Relaxed structures: Li8P2BrCl

One point defect at a time was put into Li8P2BrCl: P vacancy (site 2 of 2); Cl-on-P antisite (site 2 of 2). The perfect cell has 24 atoms. Its lattice was held, and the atoms relaxed.

Li8P2BrCl (P2/m), relaxed in PBEsol (VASP):
{"group": "P2/m", "cell": {"a": 7.289, "b": 4.21, "c": 7.574, "beta": 108.88}, "sites": [["Br", "1g", 0.5, 0, 0.5], ["Cl", "1f", 0, 0.5, 0.5], ["Li", "2m", 0.0972, 0, 0.3258], ["Li", "2m", 0.3553, 0, 0.0622], ["Li", "2n", 0.1521, 0.5, 0.9542], ["Li", "2n", 0.3771, 0.5, 0.673], ["P", "1a", 0, 0, 0], ["P", "1e", 0.5, 0.5, 0]]}

A neutral P vacancy (site 2 of 2) in Li8P2BrCl (P2/m), 24-atom cell, spin-polarized, relaxed in PBEsol (VASP):
{"group": "C2/m", "cell": {"a": 14.578, "b": 8.42, "c": 8.647, "beta": 124.02}, "sites": [["Br", "4f", 0.25, 0.25, 0.5], ["Cl", "2c", 0, 0, 0.5], ["Cl", "2d", 0, 0.5, 0.5], ["Li", "4i", 0.0933, 0, 0.2999], ["Li", "4i", 0.1038, 0.5, 0.3331], ["Li", "4i", 0.1424, 0.5, 0.9271], ["Li", "4i", 0.152, 0, 0.944], ["Li", "8j", 0.1107, 0.2605, 0.0745], ["Li", "8j", 0.1334, 0.244, 0.6681], ["P", "2b", 0, 0.5, 0], ["P", "4e", 0.25, 0.25, 0]]}

A neutral Cl-on-P antisite (site 2 of 2) in Li8P2BrCl (P2/m), 24-atom cell, relaxed in PBEsol (VASP):
24
Lattice="-4.2074 7.2902 0.011 -8.4172 -0.0014 0.011 4.1989 -2.4242 7.1594" pbc="T T T"
P -6.359 3.732 0.032
P -0.005 0.052 0.113
Li -4.211 4.91 0.052
Cl -4.16 0.004 0.476
Li -10.475 6.112 0.627
Li -6.332 6.091 0.582
Li -8.442 2.575 0.776
Li -2.195 3.575 2.339
Li -6.255 3.543 2.394
Li -0.02 0.267 2.462
Li -3.991 -0.058 2.836
Cl -8.436 2.59 3.349
Br -10.245 5.884 3.527
Br -4.143 2.433 3.624
Cl -6.668 5.534 3.636
Li -4.457 5.612 4.517
Li 1.339 0.989 4.888
Li -1.435 1.201 4.934
Li -8.409 4.465 4.904
Li -4.236 2.099 6.214
Li 2.374 -1.029 6.442
Li -2.509 -0.942 6.358
P -6.326 1.291 7.137
Li -0.054 -0.012 7.153
